Relaxed structures: LaCu2AlO4

In LaCu2AlO4 at 10 GPa, every Cu atom was replaced by Li, Ag or Au. Each began in the structure of LaCu2AlO4, and the atoms and the lattice relaxed at 10 GPa within its symmetry.

LaLi2AlO4 (C2/m), at 10 GPa, relaxed in PBEsol (VASP):
{"group": "C2/m", "cell": {"a": 11.453, "b": 3.065, "c": 5.695, "beta": 119.08}, "sites": [["Al", "2b", 0, 0.5, 0], ["La", "2c", 0, 0, 0.5], ["Li", "4i", 0.2089, 0, 0.3104], ["O", "4i", 0.0961, 0, 0.9536], ["O", "4i", 0.1232, 0.5, 0.3797]]}

LaAg2AlO4 (C2/m), at 10 GPa, relaxed in PBEsol (VASP):
{"group": "C2/m", "cell": {"a": 12.014, "b": 3.125, "c": 5.8, "beta": 95.41}, "sites": [["Ag", "4i", 0.2462, 0, 0.2134], ["Al", "2b", 0, 0.5, 0], ["La", "2c", 0, 0, 0.5], ["O", "4i", 0.0796, 0, 0.1462], ["O", "4i", 0.0868, 0.5, 0.7531]]}

LaAu2AlO4 (C2/m), at 10 GPa, relaxed in PBEsol (VASP):
{"group": "C2/m", "cell": {"a": 11.837, "b": 3.148, "c": 5.867, "beta": 95.72}, "sites": [["Al", "2b", 0, 0.5, 0], ["Au", "4i", 0.2465, 0, 0.2171], ["La", "2c", 0, 0, 0.5], ["O", "4i", 0.0788, 0, 0.145], ["O", "4i", 0.0847, 0.5, 0.7545]]}
